Computed properties of Sc2Sb2Se3Te3 (Imm2)

Sc2Sb2Se3Te3 was built from Bi2Sb2Se3Te3 (Imm2; itself made from Sb2Te3 by substitution) by replacing Bi by Sc.

We optimised the atoms and lattice with plane-wave r2SCAN in VASP, keeping the symmetry. We then ran the hybrid HSE06 (VASP) on the result. For comparison we relaxed it with PBEsol (VASP).

Computing times, on virtual CPUs of a shared AMD EPYC server
Method | k-points | One run
r2SCAN (VASP) | 7×7×7 | 1.8 min on 8 CPUs
PBEsol (VASP) | 7×7×7 | 4.4 min on 2 CPUs
OFR2 (VASP) | 7×7×7 | 6.7 min on 2 CPUs
HSE06 (VASP) | 8×8×8 | 2.5 h on 16 CPUs
One run is the wall time to compute the 10-atom cell from scratch, at fixed geometry with those k-points, plus any analysis of its bands, orbitals and charges, which differs between methods. HSE06 (VASP) takes its exact exchange from every second k-point along each axis.

An atom moved by 0.8 Å as the cell relaxed, so its bonds may not be those that it was built with. The cell's proportions changed by 26% as it relaxed. A machine-learned potential finds that this structure, once disturbed, distorts and gains at least 128 meV per atom. HSE06 tends to make a metal's bands too wide and its moments too large, so a GGA is often nearer to measurement. The density of states is a broadened average over interpolated bands, and can be 20% or more from the value at the Fermi level itself.

Orthorhombic, Imm2 (No. 44), with a = 3.863 Å, b = 5.524 Å, c = 26.547 Å
Se 2a (0, 0, 0.8709), 2a (0, 0, 0.2929), 2a (0, 0, 0.4741)
Sb 2b (0, 1/2, 0.0869), 2b (1/2, 0, 0.4002)
Te 2a (0, 0, 0.1362), 2a (0, 0, 0.7159), 2b (1/2, 0, 0.0035)
Sc 2b (0, 1/2, 0.2992), 2b (1/2, 0, 0.2203)

Method | Formation energy (eV/atom) | Volume per atom (Å³) | Density of states at E_F (states/eV per atom)
r2SCAN | −0.673 | 28.33 | 0.46
HSE06 | n/a | n/a | 0.36
PBEsol | −0.604 | 26.43 | 0.48

It has no band gap in r2SCAN, and the states at the Fermi level are mainly Sb p, Te p and Sc d. It has none in HSE06 either. With 9×9×9 k-points in place of 7×7×7, r2SCAN gives a density of states at E_F of 0.55 states/eV per atom.

At 0 K, the machine-learned potential PET-OMat-S finds it unstable, with imaginary vibration at the zone centre (down to 62i cm⁻¹).